Computed properties of HfTi4C4P (I4/mmm)

HfTi4C4P was modelled from HfZr4C4N (I4/mmm; itself made from ZrC by substitution) by replacing N by P, then replacing Zr by Ti.

Structure relaxed by r2SCAN in the program VASP. Relaxed separately: PBEsol (VASP) and the machine-learned potential MACE-MPA-0.

Computing times, on virtual CPUs of a shared Intel Xeon server
Method | k-points | One run
r2SCAN (VASP) | 9×9×9 | 4.2 min on 2 CPUs
PBEsol (VASP) | 9×9×9 | 3.7 min on 1 CPU
SCAN+rVV10 (VASP) | 9×9×9 | 4.3 min on 2 CPUs
LAK (VASP) | 9×9×9 | 6.1 min on 2 CPUs
MACE-MPA-0 | n/a | under 1 s on 1 CPU
One run is the wall time to compute the 10-atom cell from scratch, at fixed geometry with those k-points, plus any analysis of its bands, orbitals and charges, which differs between methods.

The formation energy's elemental references include diamond-cubic C and orthorhombic P. The density of states is a broadened average over interpolated bands, and can be 20% or more from the value at the Fermi level itself.

Property | Method and value
Formation energy (eV/atom) | r2SCAN gives −0.836, PBEsol gives −0.711, MACE-MPA-0 gives −0.682
Volume per atom (Å³) | r2SCAN gives 11.97, PBEsol gives 11.67, MACE-MPA-0 gives 11.87
Bulk modulus (GPa) | MACE-MPA-0 gives 192
Density of states at E_F (states/eV per atom) | r2SCAN gives 0.22, PBEsol gives 0.25

It has no band gap in r2SCAN, and the states at the Fermi level are mainly Ti d.

At 0 K, MACE-MPA-0 finds no imaginary vibration in a supercell of 40 atoms.

The crystal is tetragonal (I4/mmm). Its primitive cell in JSON:
{"lattice_angstrom": [[0.0, -3.2795, 0.0], [-3.2795, 0.0, 0.0], [1.6397, -1.6397, -11.1338]], "species": ["C", "C", "C", "C", "P", "Ti", "Ti", "Ti", "Ti", "Hf"], "fractional": [[0.7029, 0.2971, 0.5943], [0.1068, 0.8932, 0.7864], [0.8932, 0.1068, 0.2136], [0.2971, 0.7029, 0.4057], [0.5, 0.5, 0.0], [0.7975, 0.2025, 0.4049], [0.2025, 0.7975, 0.5951], [0.612, 0.388, 0.776], [0.388, 0.612, 0.224], [0.0, 0.0, 0.0]]}